Relaxed structures: Zr4ZnO2

One point defect at a time was put into Zr4ZnO2: Zn vacancy; Zn interstitial. The perfect cell has 28 atoms. Its lattice was held, and the atoms relaxed.

Zr4ZnO2 (P21/m), relaxed in r2SCAN:
{"group": "P2_1/m", "cell": {"a": 3.476, "b": 11.261, "c": 5.793, "beta": 107.46}, "sites": [["O", "4f", 0.3752, 0.062, 0.7503], ["Zn", "2e", 0.1144, 0.25, 0.2292], ["Zr", "2a", 0, 0, 0], ["Zr", "2e", 0.4283, 0.25, 0.857], ["Zr", "4f", 0.2583, 0.6058, 0.5162]]}

Zr4ZnO2 (P21/m), relaxed in PBEsol:
{"group": "P2_1/m", "cell": {"a": 3.442, "b": 11.203, "c": 5.734, "beta": 107.47}, "sites": [["O", "4f", 0.3746, 0.0616, 0.7492], ["Zn", "2e", 0.1155, 0.25, 0.2314], ["Zr", "2a", 0, 0, 0], ["Zr", "2e", 0.4281, 0.25, 0.8564], ["Zr", "4f", 0.2573, 0.6054, 0.5145]]}

Zr4ZnO2 (P21/m), relaxed in r2SCAN+D3(BJ)-ATM:
{"group": "P2_1/m", "cell": {"a": 3.466, "b": 11.235, "c": 5.775, "beta": 107.46}, "sites": [["O", "4f", 0.3752, 0.5619, 0.7504], ["Zn", "2e", 0.1148, 0.75, 0.2293], ["Zr", "2a", 0, 0, 0], ["Zr", "2e", 0.4288, 0.75, 0.8573], ["Zr", "4f", 0.258, 0.106, 0.5164]]}

A neutral Zn vacancy in Zr4ZnO2 (P21/m), 28-atom cell, relaxed in r2SCAN:
27
Lattice="-1.7382 5.5265 0 6.9528 0 0 -3.4764 0 -11.2609" pbc="T T T"
Zr -1.73 5.521 -11.243
O 0.009 4.121 -10.539
O -3.486 4.196 -10.548
Zr 1.809 2.635 -10.016
Zr -1.798 2.698 -10.001
Zn 0.006 1.296 -8.446
Zr 0.114 4.821 -8.446
Zr -3.62 4.907 -8.446
Zr 1.809 2.635 -6.875
Zr -1.798 2.698 -6.891
O 0.009 4.121 -6.353
O 3.466 4.196 -6.344
Zr -1.73 5.521 -5.648
Zr 1.73 5.478 -5.558
O -1.745 1.365 -4.95
O 1.747 1.363 -4.932
Zr -0.002 2.831 -4.468
Zr 3.479 2.843 -4.456
Zr 1.737 0.777 -2.812
Zr 5.214 0.777 -2.819
Zn -1.739 4.232 -2.82
Zn 1.738 4.232 -2.81
Zr 0.003 2.843 -1.174
Zr 3.475 2.831 -1.163
O 1.732 1.365 -0.681
O 5.224 1.363 -0.698
Zr 5.206 5.478 -0.072

A neutral Zn vacancy in Zr4ZnO2 (P21/m), 28-atom cell, relaxed in PBEsol:
27
Lattice="-1.7209 5.4695 0 6.8834 0 0 -3.4417 0 -11.2034" pbc="T T T"
Zr -1.712 5.465 -11.181
O -3.452 4.142 -10.493
O 0.01 4.07 -10.486
Zr 1.785 2.621 -9.969
Zr -1.775 2.68 -9.951
Zn 0.007 1.291 -8.403
Zr 0.108 4.77 -8.403
Zr -3.58 4.86 -8.403
Zr -1.775 2.68 -6.854
Zr 1.785 2.621 -6.836
O 0.01 4.07 -6.319
O 3.431 4.142 -6.312
Zr -1.712 5.465 -5.624
Zr 1.712 5.425 -5.532
O -1.726 1.359 -4.932
O 1.728 1.357 -4.913
Zr -0.002 2.791 -4.452
Zr 3.444 2.803 -4.442
Zr 1.72 0.773 -2.797
Zr 5.162 0.773 -2.805
Zn -1.721 4.177 -2.805
Zn 1.721 4.177 -2.797
Zr 0.002 2.803 -1.16
Zr 3.44 2.791 -1.15
O 1.716 1.359 -0.669
O 5.17 1.357 -0.689
Zr 5.154 5.425 -0.069

A neutral Zn vacancy in Zr4ZnO2 (P21/m), 28-atom cell, relaxed in r2SCAN+D3(BJ)-ATM:
27
Lattice="-1.7329 5.5084 0 6.9317 0 0 -3.4658 0 -11.2349" pbc="T T T"
Zr -1.725 5.503 -11.218
O 0.009 4.106 -10.515
O -3.476 4.183 -10.523
Zr 1.806 2.623 -9.99
Zr -1.794 2.687 -9.976
Zn 0.006 1.292 -8.426
Zr 0.115 4.809 -8.426
Zr -3.613 4.898 -8.426
Zr 1.806 2.623 -6.862
Zr -1.794 2.687 -6.877
O 0.009 4.106 -6.338
O 3.456 4.183 -6.33
Zr -1.725 5.503 -5.635
Zr 1.724 5.46 -5.545
O -1.739 1.361 -4.941
O 1.741 1.359 -4.922
Zr -0.001 2.823 -4.456
Zr 3.469 2.835 -4.444
Zr 1.732 0.774 -2.804
Zr 5.198 0.774 -2.813
Zn -1.733 4.218 -2.814
Zn 1.733 4.218 -2.803
Zr 0.003 2.835 -1.173
Zr 3.464 2.823 -1.162
O 1.726 1.361 -0.677
O 5.207 1.359 -0.696
Zr 5.19 5.46 -0.072

A neutral Zn interstitial in Zr4ZnO2 (P21/m), 28-atom cell, relaxed in r2SCAN:
29
Lattice="-1.7382 5.5265 0 6.9528 0 0 -3.4764 0 -11.2609" pbc="T T T"
Zr -1.624 5.464 -11.192
O 0.074 4.064 -10.659
O -3.366 4.138 -10.581
Zr 1.861 2.697 -10.095
Zr -1.675 2.515 -10.024
Zn 3.352 1.139 -8.603
Zr -0.064 4.443 -8.566
Zr -3.353 4.798 -8.509
Zn 0.306 1.256 -8.359
Zr -1.779 2.313 -6.919
Zr 1.869 3.143 -6.763
O -3.079 3.899 -6.51
O -0.279 3.897 -6.443
Zr 2.412 0.406 -6.21
Zr -1.99 5.469 -5.5
O -1.298 1.793 -4.808
O 1.549 1.819 -4.838
Zn 2.286 5.125 -4.552
Zr 3.622 2.733 -4.44
Zr 0.112 3.289 -4.293
Zr 1.817 0.805 -2.878
Zr 5.39 0.975 -2.772
Zn -1.794 4.296 -2.697
Zn 1.971 4.261 -2.43
Zr 0.108 2.863 -1.173
Zr 3.568 2.703 -1.112
O 1.797 1.287 -0.709
O 5.355 1.344 -0.635
Zr -1.666 5.508 -0.043

A neutral Zn interstitial in Zr4ZnO2 (P21/m), 28-atom cell, relaxed in PBEsol:
29
Lattice="-1.7209 5.4695 0 6.8834 0 0 -3.4417 0 -11.2034" pbc="T T T"
Zr -1.608 5.405 -11.141
O 0.071 4.021 -10.608
O -3.33 4.088 -10.519
Zr -1.654 2.509 -9.986
Zr 1.834 2.69 -10.048
Zn 3.33 1.153 -8.572
Zr -0.072 4.405 -8.517
Zr -3.326 4.745 -8.453
Zn 0.297 1.258 -8.32
Zr -1.755 2.295 -6.871
Zr 1.829 3.099 -6.721
O -3.068 3.864 -6.461
O -0.289 3.884 -6.4
Zr 2.42 0.404 -6.207
Zr -1.941 5.423 -5.489
O -1.299 1.751 -4.775
O 1.533 1.769 -4.811
Zn 2.281 5.073 -4.532
Zr 3.582 2.689 -4.424
Zr 0.114 3.242 -4.287
Zr 1.798 0.788 -2.854
Zr 5.345 0.963 -2.746
Zn -1.777 4.233 -2.69
Zn 1.948 4.209 -2.424
Zr 0.106 2.827 -1.162
Zr 3.532 2.667 -1.105
O 1.784 1.284 -0.699
O 5.296 1.339 -0.619
Zr -1.648 5.451 -0.041

A neutral Zn interstitial in Zr4ZnO2 (P21/m), 28-atom cell, relaxed in r2SCAN+D3(BJ)-ATM:
29
Lattice="-1.7329 5.5084 0 6.9317 0 0 -3.4658 0 -11.2349" pbc="T T T"
Zr -1.62 5.449 -11.166
O -3.356 4.125 -10.555
O 0.074 4.053 -10.635
Zr 1.854 2.689 -10.07
Zr -1.67 2.51 -10.001
Zn 3.342 1.136 -8.588
Zr -0.065 4.43 -8.544
Zr -3.345 4.785 -8.485
Zn 0.304 1.254 -8.341
Zr -1.776 2.3 -6.904
Zr 1.861 3.129 -6.749
O -3.069 3.887 -6.491
O -0.281 3.884 -6.425
Zr 2.413 0.404 -6.202
Zr -1.974 5.455 -5.487
O -1.295 1.789 -4.796
O 1.539 1.806 -4.829
Zn 2.284 5.11 -4.545
Zr 3.609 2.723 -4.429
Zr 0.113 3.28 -4.281
Zr 1.81 0.799 -2.871
Zr 5.375 0.972 -2.765
Zn -1.791 4.28 -2.691
Zn 1.967 4.248 -2.425
Zr 0.108 2.854 -1.172
Zr 3.558 2.694 -1.111
O 1.792 1.283 -0.706
O 5.338 1.339 -0.632
Zr -1.66 5.488 -0.043
